Relaxed structures: Rh5Ni4

Films of Rh5Ni4 with (101) faces were cut to different thicknesses. Each has the bulk's composition, and bare surfaces. Indices refer to the conventional cell of the ordered crystal (I4/mmm). On the cubic axes of the simpler crystal in which Ni and Rh aren't told apart, (101) is of the type {311}. The in-plane lattice was held at the bulk's, and all atoms relaxed.

Rh5Ni4 (I4/mmm), spin-polarized, relaxed in r2SCAN:
{"group": "I4/mmm", "cell": {"a": 7.856, "c": 3.675}, "sites": [["Ni", "8h", 0.1672, 0.1672, 0.5], ["Rh", "2a", 0, 0, 0], ["Rh", "8i", 0, 0.3296, 0]]}

The (101) surface of Rh5Ni4 (I4/mmm), 6.6 Å film, spin-polarized, relaxed in r2SCAN:
18
Lattice="5.8514 -0.0016 0 -0.5753 5.8231 0 0 0 18.4906" pbc="T T F"
Ni 1.194 0.7 6.723
Rh 2.971 2.609 6.651
Ni 4.696 4.564 6.723
Rh 0.574 2.967 7.456
Rh 2.38 4.96 7.456
Rh 4.712 1.031 7.565
Ni 2.377 1.349 8.771
Ni 4.166 3.324 8.771
Rh 0.032 5.272 8.769
Ni 0.031 1.77 9.719
Rh 1.801 3.67 9.722
Ni 3.518 5.617 9.719
Rh 3.547 2.087 10.925
Rh 1.835 0.152 11.035
Rh 5.304 3.981 11.035
Rh 5.289 0.508 11.839
Ni 1.214 2.419 11.768
Ni 2.988 4.376 11.768

The (101) surface of Rh5Ni4 (I4/mmm), 6.6 Å film, spin-polarized, relaxed in PBEsol:
18
Lattice="5.8022 0 0 -0.5689 5.7742 0 0 0 18.4906" pbc="T T F"
Ni 1.172 0.699 6.731
Rh 2.933 2.601 6.681
Ni 4.653 4.539 6.731
Rh 0.562 2.954 7.519
Rh 2.348 4.925 7.519
Rh 4.649 1.045 7.573
Ni 2.362 1.355 8.767
Ni 4.116 3.291 8.767
Rh 0.025 5.236 8.766
Ni 0.027 1.739 9.724
Rh 1.794 3.632 9.725
Ni 3.506 5.577 9.724
Rh 3.541 2.049 10.918
Rh 1.827 0.139 10.972
Rh 5.274 3.942 10.972
Rh 5.258 0.493 11.81
Ni 1.217 2.395 11.759
Ni 2.969 4.328 11.759

The (101) surface of Rh5Ni4 (I4/mmm), 9.9 Å film, spin-polarized, relaxed in r2SCAN:
27
Lattice="5.8514 -0.0016 0 -0.5753 5.8231 0 0 0 21.7838" pbc="T T F"
Ni 1.218 0.695 6.643
Rh 2.993 2.589 6.56
Ni 4.704 4.541 6.643
Rh 0.605 2.948 7.486
Rh 2.402 4.93 7.486
Rh 4.717 1.027 7.568
Ni 2.376 1.369 8.678
Ni 4.147 3.322 8.678
Rh 0.033 5.272 8.683
Ni 0.042 1.738 9.771
Rh 1.819 3.653 9.771
Ni 3.551 5.609 9.771
Rh 1.819 0.163 10.892
Rh 3.556 2.079 10.892
Rh 5.292 3.995 10.892
Rh 5.293 0.505 12.013
Ni 1.218 2.421 12.013
Ni 2.986 4.372 12.013
Ni 2.965 0.835 13.106
Ni 4.735 2.789 13.106
Rh 0.652 4.71 13.101
Rh 2.395 3.131 14.216
Rh 0.655 1.211 14.298
Rh 4.135 5.051 14.298
Ni 0.043 3.465 15.141
Ni 1.832 5.439 15.141
Rh 4.118 1.569 15.224

The (101) surface of Rh5Ni4 (I4/mmm), 9.9 Å film, spin-polarized, relaxed in PBEsol:
27
Lattice="5.8022 0 0 -0.5689 5.7742 0 0 0 21.7838" pbc="T T F"
Rh 2.936 2.597 6.642
Ni 1.18 0.701 6.692
Ni 4.651 4.531 6.692
Rh 0.575 2.939 7.548
Rh 2.364 4.914 7.548
Rh 4.651 1.044 7.597
Ni 2.37 1.368 8.739
Ni 4.104 3.281 8.739
Rh 0.028 5.233 8.707
Ni 0.038 1.721 9.8
Rh 1.802 3.626 9.794
Ni 3.524 5.568 9.8
Rh 1.8 0.158 10.892
Rh 3.527 2.062 10.892
Rh 5.253 3.967 10.892
Rh 5.251 0.499 11.99
Ni 1.213 2.404 11.984
Ni 2.96 4.331 11.984
Ni 2.949 0.844 13.045
Ni 4.683 2.756 13.045
Rh 0.654 4.666 13.077
Rh 0.676 1.185 14.236
Rh 2.402 3.081 14.187
Rh 4.12 4.985 14.236
Rh 4.117 1.527 15.141
Ni 0.071 3.424 15.091
Ni 1.833 5.368 15.091

The (101) surface of Rh5Ni4 (I4/mmm), 13.2 Å film, spin-polarized, relaxed in r2SCAN:
36
Lattice="5.8514 -0.0016 0 -0.5753 5.8231 0 0 0 25.0771" pbc="T T F"
Rh 2.995 2.588 6.548
Ni 1.214 0.687 6.626
Ni 4.712 4.546 6.626
Rh 0.606 2.948 7.462
Rh 2.401 4.929 7.462
Rh 4.718 1.026 7.556
Ni 2.382 1.372 8.671
Ni 4.144 3.316 8.671
Rh 0.034 5.271 8.682
Ni 0.046 1.743 9.737
Rh 1.814 3.657 9.741
Ni 3.546 5.605 9.737
Rh 1.821 0.158 10.89
Rh 3.551 2.084 10.886
Rh 5.297 3.993 10.89
Rh 5.29 0.507 11.953
Ni 1.217 2.431 11.96
Ni 2.976 4.372 11.96
Ni 2.988 0.826 13.117
Ni 4.747 2.767 13.117
Rh 0.674 4.691 13.124
Rh 0.667 1.205 14.187
Rh 2.414 3.114 14.191
Rh 4.143 5.04 14.187
Rh 4.15 1.541 15.336
Ni 0.067 3.456 15.34
Ni 1.843 5.416 15.34
Ni 1.82 1.882 16.406
Ni 3.582 3.826 16.406
Rh -0.496 5.751 16.395
Rh 1.246 4.172 17.521
Rh 3.563 0.269 17.615
Rh 5.358 2.25 17.615
Ni 1.252 0.652 18.451
Rh 2.97 2.61 18.529
Ni 4.75 4.511 18.451

The (101) surface of Rh5Ni4 (I4/mmm), 13.2 Å film, spin-polarized, relaxed in PBEsol:
36
Lattice="5.8022 0 0 -0.5689 5.7742 0 0 0 25.0771" pbc="T T F"
Rh 2.935 2.599 6.647
Ni 1.179 0.7 6.699
Ni 4.653 4.533 6.699
Rh 0.571 2.942 7.539
Rh 2.361 4.918 7.539
Rh 4.65 1.044 7.593
Ni 2.367 1.366 8.746
Ni 4.106 3.285 8.746
Rh 0.024 5.237 8.721
Ni 0.039 1.726 9.785
Rh 1.801 3.627 9.776
Ni 3.519 5.567 9.785
Rh 1.807 0.154 10.905
Rh 3.526 2.063 10.903
Rh 5.257 3.961 10.905
Rh 5.251 0.5 11.958
Ni 1.219 2.411 11.972
Ni 2.953 4.325 11.972
Ni 2.962 0.831 13.105
Ni 4.696 2.745 13.105
Rh 0.664 4.656 13.119
Rh 0.659 1.195 14.172
Rh 2.389 3.093 14.175
Rh 4.108 5.002 14.172
Rh 4.115 1.529 15.301
Ni 0.075 3.43 15.292
Ni 1.827 5.364 15.292
Ni 1.81 1.871 16.331
Ni 3.549 3.79 16.331
Rh -0.48 5.693 16.357
Rh 3.554 0.238 17.538
Rh 5.345 2.214 17.538
Rh 1.266 4.112 17.484
Ni 1.263 0.623 18.378
Rh 2.98 2.557 18.43
Ni 4.737 4.456 18.378
